Relaxed structures: NbIrSn

In NbIrSn, every Sn atom was replaced by Ge or Pb. Each began in the structure of NbIrSn, and the atoms and the lattice relaxed within its symmetry.

NbIrSn (F-43m), relaxed in LDA (GPAW):
{"group": "F-43m", "cell": {"a": 6.115}, "sites": [["Ir", "4c", 0.25, 0.25, 0.25], ["Nb", "4a", 0, 0, 0], ["Sn", "4b", 0, 0, 0.5]]}

NbIrPb (F-43m), held on the lattice of NbIrSn, relaxed in r2SCAN (VASP):
{"group": "F-43m", "cell": {"a": 6.205}, "sites": [["Ir", "4c", 0.25, 0.25, 0.25], ["Nb", "4a", 0, 0, 0], ["Pb", "4b", 0, 0, 0.5]]}

NbIrPb (F-43m), held on the lattice of NbIrSn, relaxed in PBEsol (Quantum ESPRESSO):
{"group": "F-43m", "cell": {"a": 6.164}, "sites": [["Ir", "4c", 0.25, 0.25, 0.25], ["Nb", "4a", 0, 0, 0], ["Pb", "4b", 0, 0, 0.5]]}

NbIrPb (F-43m), held on the lattice of NbIrSn, relaxed in LDA (GPAW):
{"group": "F-43m", "cell": {"a": 6.115}, "sites": [["Ir", "4c", 0.25, 0.25, 0.25], ["Nb", "4a", 0, 0, 0], ["Pb", "4b", 0, 0, 0.5]]}
